Relaxed structures: Co4GeSi3

Hydrostatic pressure was applied to Co4GeSi3. The atoms and the lattice relaxed at each pressure.

Co4GeSi3 (P21), at 2.5 GPa, relaxed in PBE:
{"group": "P2_1", "cell": {"a": 6.295, "b": 4.465, "c": 6.331, "beta": 90.01}, "sites": [["Co", "2a", 0.0175, 0.1444, 0.3717], ["Co", "2a", 0.1284, 0.3516, 0.9814], ["Co", "2a", 0.3788, 0.8623, 0.5239], ["Co", "2a", 0.4853, 0.6437, 0.1219], ["Ge", "2a", 0.1267, 0.6572, 0.2831], ["Si", "2a", 0.219, 0.8392, 0.8747], ["Si", "2a", 0.2848, 0.3448, 0.6283], ["Si", "2a", 0.3791, 0.1568, 0.2183]]}

Co4GeSi3 (P21), at 5 GPa, relaxed in PBE:
{"group": "P2_1", "cell": {"a": 6.271, "b": 4.448, "c": 6.307, "beta": 90.01}, "sites": [["Co", "2a", 0.0181, 0.145, 0.3718], ["Co", "2a", 0.1284, 0.3512, 0.9809], ["Co", "2a", 0.3788, 0.8617, 0.5243], ["Co", "2a", 0.4848, 0.6442, 0.122], ["Ge", "2a", 0.1267, 0.6571, 0.2829], ["Si", "2a", 0.2191, 0.8394, 0.8747], ["Si", "2a", 0.2845, 0.3449, 0.6281], ["Si", "2a", 0.3791, 0.1565, 0.2184]]}

Co4GeSi3 (P21), at 7.5 GPa, relaxed in PBE:
{"group": "P2_1", "cell": {"a": 6.249, "b": 4.432, "c": 6.285, "beta": 90.01}, "sites": [["Co", "2a", 0.0187, 0.1454, 0.3719], ["Co", "2a", 0.1283, 0.3508, 0.9805], ["Co", "2a", 0.3787, 0.8612, 0.5246], ["Co", "2a", 0.4844, 0.6446, 0.122], ["Ge", "2a", 0.1267, 0.657, 0.2827], ["Si", "2a", 0.2192, 0.8395, 0.8746], ["Si", "2a", 0.2843, 0.3451, 0.628], ["Si", "2a", 0.379, 0.1563, 0.2185]]}

Co4GeSi3 (P21), at 10 GPa, relaxed in PBE:
{"group": "P2_1", "cell": {"a": 6.228, "b": 4.417, "c": 6.264, "beta": 90.01}, "sites": [["Co", "2a", 0.0192, 0.1458, 0.372], ["Co", "2a", 0.1283, 0.3505, 0.9802], ["Co", "2a", 0.3787, 0.8608, 0.5249], ["Co", "2a", 0.484, 0.645, 0.1221], ["Ge", "2a", 0.1267, 0.6569, 0.2825], ["Si", "2a", 0.2194, 0.8397, 0.8746], ["Si", "2a", 0.2841, 0.3452, 0.6279], ["Si", "2a", 0.379, 0.1561, 0.2186]]}
